Crystal record: C3Si7 (Cm)

This crystal was derived from Sn3Si7 (Cm; itself made from Si by substitution) by replacing Sn by C.

How was it computed?
The geometry is from r2SCAN (VASP, 520 eV cutoff) under symmetry constraints. Values from the machine-learned potential PET-OMat-S follow a separate relaxation.

Computing times, on virtual CPUs of a shared AMD EPYC server
Method | k-points | One run
r2SCAN (VASP) | 10×10×10 | not given
r2SCAN (GPAW) | 10×10×10 | 15 min on 8 CPUs
HSE06 (VASP) | 5×5×5 | not given
PET-OMat-S | n/a | under 1 s on 1 CPU
One run is the wall time to compute the 10-atom cell from scratch, at fixed geometry with those k-points, plus any analysis of its bands, orbitals and charges, which differs between methods.

The formation energy's elemental references include diamond-cubic C. The density of states is a broadened average over interpolated bands, and can be 20% or more from the value at the Fermi level itself.

Where are the atoms?
The crystal is monoclinic, Cm (No. 8), with a = 11.426 Å, b = 3.299 Å, c = 8.316 Å, β = 119.9°. Its sites are Si 2a (0.2231, 0, 0.297), 2a (0.3969, 0, 0.835), 2a (0.7648, 0, 0.646), 2a (0.0127, 0, 0.273), 2a (0.3790, 0, 0.092), 2a (0.9996, 0, 0.540), 2a (0.6209, 0, 0.911); C 2a (0.8038, 0, 0.439), 2a (0.5971, 0, 0.665), 2a (0.2020, 0, 0.052).

What does the calculation predict?
Property | r2SCAN | PET-OMat-S
Formation energy (eV/atom) | 0.123 | 0.127
Volume per atom (Å³) | 13.59 | 13.74
Bulk modulus (GPa) | n/a | 134
Density of states at E_F (states/eV per atom) | 0.10 | n/a

It has no band gap in r2SCAN.

What is known of its stability?
At 0 K, PET-OMat-S finds no imaginary vibration in a supercell of 80 atoms. In r2SCAN it is unstable against its elements.